Cubic LiLa3Ag4 from first principles

This crystal was derived from LiAg (Pm-3m) by replacing 75% of the Li by La in an ordered pattern.

We optimised the atoms and lattice with plane-wave PBEsol in VASP, keeping the symmetry. For comparison we relaxed it with the machine-learned potential PET-OMAD-S.

Computing times, on virtual CPUs of a shared server
Method | k-points | One run
PBEsol (VASP) | 8×8×8 | 4 min on 1 CPU
PET-OMAD-S | n/a | under 1 s on 1 CPU
One run is the wall time to compute the 8-atom cell from scratch, at fixed geometry with those k-points, plus any analysis of its bands, orbitals and charges, which differs between methods.

A machine-learned potential finds that this structure, once disturbed, distorts and gains at least 15 meV per atom. The density of states is a broadened average over interpolated bands, and can be 20% or more from the value at the Fermi level itself.

Method | Formation energy (eV/atom) | Volume per atom (Å³) | Bulk modulus (GPa) | Density of states within 0.4 eV of E_F (states/eV per atom)
PBEsol | −0.153 | 24.62 | n/a | 0.88
PET-OMAD-S | −0.243 | 24.99 | 50 | n/a

It has no band gap in PBEsol.

At 0 K, PET-OMAD-S finds it unstable, with imaginary vibration at the zone centre (down to 31i cm⁻¹).

{"space_group": "Im-3m (No. 229)", "abc_angstrom": [7.33, 7.33, 7.33], "angles": [90, 90, 90], "sites": [["La", "6b", 0, 0, 0.5], ["Li", "2a", 0, 0, 0], ["Ag", "8c", 0.25, 0.25, 0.25]]}